SnGe4Si7 (Cm)

The starting structure is that of Si (Fd-3m), with 1/12 of the Si replaced by Sn and 1/3 of the Si replaced by Ge in one ordered arrangement.

The geometry is from r2SCAN (our DFT code, 500 eV cutoff) under symmetry constraints. Single-point runs followed with the hybrid HSE06@PBE (GPAW). Values from PBE (our DFT code) and the machine-learned potential PET-MAD-S 1.6 follow a separate relaxation.

Computing times, on virtual CPUs of a shared Intel Xeon (Granite Rapids) server
Method | k-points | One run
r2SCAN (our DFT code) | 6×4×6 | 2.2 min on 4 CPUs
r2SCAN (VASP) | 6×4×6 | not given
PBE (our DFT code) | 6×4×6 | 3 min on 2 CPUs
mBJ (VASP) | 6×4×6 | not given
HSE06@PBE (GPAW) | 4×2×4 | not given
PET-MAD-S 1.6 | n/a | under 1 s on 1 CPU
One run is the wall time to compute the 12-atom cell from scratch, at fixed geometry with those k-points, plus any analysis of its bands, orbitals and charges, which differs between methods.

The HSE06@PBE k-mesh misses a band edge, which was reached by a step of 0.12 eV along the r2SCAN bands.

The crystal is monoclinic (Cm). Its primitive cell in extended XYZ format, in Å:
12
Lattice="3.9603 0 0 0 -6.8707 0.0005 -1.9801 3.4318 -9.7059" pbc="T T T"
Si 0 0.013 -7.348
Si 1.98 1.099 -8.116
Si 0 -2.315 -0.745
Si 0 -2.259 -8.08
Si 0 -4.564 -4.069
Si 1.98 -3.555 -4.894
Si 1.98 -5.698 -0.746
Ge 0 0.126 -4.973
Ge 1.98 -1.136 -1.437
Ge 1.98 -3.463 -7.318
Ge 0 -4.585 -1.62
Sn 1.98 -1.166 -4.034

At 0 K, PBE finds no imaginary vibration at the zone centre. In r2SCAN it is unstable against its elements.

Property | Method and value
Band gap (eV) | r2SCAN gives 0.40, HSE06@PBE gives 0.74, PBE gives 0.23
Formation energy (eV/atom) | r2SCAN gives 0.051, PBE gives 0.057, PET-MAD-S 1.6 gives 0.042
Volume per atom (Å³) | r2SCAN gives 22.01, PBE gives 22.58, PET-MAD-S 1.6 gives 22.05
Bulk modulus (GPa) | PET-MAD-S 1.6 gives 76
Harmonic-mean hole mass (m_e) | r2SCAN gives 0.17
Highest TO phonon at Γ (cm⁻¹) | PBE gives 469, PET-MAD-S 1.6 gives 480

In r2SCAN the gap is indirect; the valence edge is mainly Ge p, Si p and Sn p.